Relaxed structures: NbMo2Se2Te4

Hydrostatic pressure was applied to NbMo2Se2Te4. The atoms and the lattice relaxed at each pressure.

NbMo2Se2Te4 (P3m1), relaxed in vdW-DF3-opt1 (Quantum ESPRESSO):
{"group": "P3m1", "cell": {"a": 3.502, "c": 20.906}, "sites": [["Mo", "1a", 0, 0, 0.3479], ["Mo", "1b", "1/3", "2/3", 0.6819], ["Nb", "1a", 0, 0, 0.9997], ["Se", "1b", "1/3", "2/3", 0.0787], ["Se", "1b", "1/3", "2/3", 0.9204], ["Te", "1a", 0, 0, 0.5947], ["Te", "1a", 0, 0, 0.7695], ["Te", "1b", "1/3", "2/3", 0.2605], ["Te", "1b", "1/3", "2/3", 0.4352]]}

NbMo2Se2Te4 (P3m1), at 1.5 GPa, relaxed in r2SCAN+rVV10 (our DFT code):
{"group": "P3m1", "cell": {"a": 3.491, "c": 20.651}, "sites": [["Mo", "1a", 0, 0, 0.3476], ["Mo", "1b", "1/3", "2/3", 0.6809], ["Nb", "1a", 0, 0, 0.0009], ["Se", "1b", "1/3", "2/3", 0.0806], ["Se", "1b", "1/3", "2/3", 0.9209], ["Te", "1a", 0, 0, 0.5937], ["Te", "1a", 0, 0, 0.7687], ["Te", "1b", "1/3", "2/3", 0.26], ["Te", "1b", "1/3", "2/3", 0.435]]}

NbMo2Se2Te4 (P3m1), at 1.5 GPa, relaxed in rVV10 (our DFT code):
{"group": "P3m1", "cell": {"a": 3.541, "c": 20.683}, "sites": [["Mo", "1a", 0, 0, 0.3455], ["Mo", "1b", "1/3", "2/3", 0.682], ["Nb", "1a", 0, 0, 0.0022], ["Se", "1b", "1/3", "2/3", 0.0827], ["Se", "1b", "1/3", "2/3", 0.9208], ["Te", "1a", 0, 0, 0.5933], ["Te", "1a", 0, 0, 0.771], ["Te", "1b", "1/3", "2/3", 0.2566], ["Te", "1b", "1/3", "2/3", 0.4343]]}

NbMo2Se2Te4 (P3m1), at 3 GPa, relaxed in r2SCAN+rVV10 (our DFT code):
{"group": "P3m1", "cell": {"a": 3.471, "c": 20.297}, "sites": [["Mo", "1a", 0, 0, 0.3475], ["Mo", "1b", "1/3", "2/3", 0.6808], ["Nb", "1a", 0, 0, 0.0013], ["Se", "1b", "1/3", "2/3", 0.0823], ["Se", "1b", "1/3", "2/3", 0.9197], ["Te", "1a", 0, 0, 0.5921], ["Te", "1a", 0, 0, 0.7703], ["Te", "1b", "1/3", "2/3", 0.2582], ["Te", "1b", "1/3", "2/3", 0.4364]]}

NbMo2Se2Te4 (P3m1), at 3 GPa, relaxed in rVV10 (our DFT code):
{"group": "P3m1", "cell": {"a": 3.519, "c": 20.363}, "sites": [["Mo", "1a", 0, 0, 0.3452], ["Mo", "1b", "1/3", "2/3", 0.6821], ["Nb", "1a", 0, 0, 0.0024], ["Se", "1b", "1/3", "2/3", 0.084], ["Se", "1b", "1/3", "2/3", 0.9197], ["Te", "1a", 0, 0, 0.5919], ["Te", "1a", 0, 0, 0.7726], ["Te", "1b", "1/3", "2/3", 0.2549], ["Te", "1b", "1/3", "2/3", 0.4356]]}

NbMo2Se2Te4 (P3m1), at 4.5 GPa, relaxed in r2SCAN+rVV10 (our DFT code):
{"group": "P3m1", "cell": {"a": 3.453, "c": 20.024}, "sites": [["Mo", "1a", 0, 0, 0.3469], ["Mo", "1b", "1/3", "2/3", 0.6811], ["Nb", "1a", 0, 0, 0.0015], ["Se", "1b", "1/3", "2/3", 0.0834], ["Se", "1b", "1/3", "2/3", 0.9187], ["Te", "1a", 0, 0, 0.5911], ["Te", "1a", 0, 0, 0.7718], ["Te", "1b", "1/3", "2/3", 0.2565], ["Te", "1b", "1/3", "2/3", 0.4372]]}

NbMo2Se2Te4 (P3m1), at 4.5 GPa, relaxed in rVV10 (our DFT code):
{"group": "P3m1", "cell": {"a": 3.498, "c": 20.129}, "sites": [["Mo", "1a", 0, 0, 0.3451], ["Mo", "1b", "1/3", "2/3", 0.6821], ["Nb", "1a", 0, 0, 0.0025], ["Se", "1b", "1/3", "2/3", 0.085], ["Se", "1b", "1/3", "2/3", 0.9188], ["Te", "1a", 0, 0, 0.5909], ["Te", "1a", 0, 0, 0.7738], ["Te", "1b", "1/3", "2/3", 0.2537], ["Te", "1b", "1/3", "2/3", 0.4366]]}

NbMo2Se2Te4 (P3m1), at 4.5 GPa, relaxed in vdW-DF3-opt1 (Quantum ESPRESSO):
{"group": "P3m1", "cell": {"a": 3.442, "c": 19.86}, "sites": [["Mo", "1a", 0, 0, 0.3463], ["Mo", "1b", "1/3", "2/3", 0.682], ["Nb", "1a", 0, 0, 0.0014], ["Se", "1b", "1/3", "2/3", 0.084], ["Se", "1b", "1/3", "2/3", 0.9175], ["Te", "1a", 0, 0, 0.5899], ["Te", "1a", 0, 0, 0.7745], ["Te", "1b", "1/3", "2/3", 0.2541], ["Te", "1b", "1/3", "2/3", 0.4386]]}
